Relaxed structures: ScAlO3

Films of ScAlO3 with (11-20) faces were cut to different thicknesses. Each has the bulk's composition, and bare surfaces. Indices refer to the conventional cell of the ordered crystal (R3c). The in-plane lattice was held at the bulk's, and all atoms relaxed.

The (11-20) surface of ScAlO3 (R3c), 5.1 Å film, relaxed in PBE (VASP):
20
Lattice="7.3868 0.0037 0 -0.3155 5.3234 0 0 0 17.632" pbc="T T F"
O 4.564 2.924 6.738
O 2.863 0.7 6.777
O 0.59 4.408 6.877
Sc 2.662 3.995 7.152
Sc 6.151 4.091 7.638
Al 4.231 1.445 7.677
Al 1.281 0.733 7.789
O 6.862 0.923 8.087
O 4.275 4.988 8.307
O 1.879 2.428 8.412
O 1.721 5.089 9.22
O 4.432 2.326 9.325
O 6.705 3.585 9.545
Al 1.124 3.395 9.843
Sc 6.309 1.429 9.994
Al 4.073 4.107 9.954
Sc 2.82 1.333 10.48
O 0.748 1.746 10.755
O 4.721 0.263 10.894
O 2.705 3.362 10.855
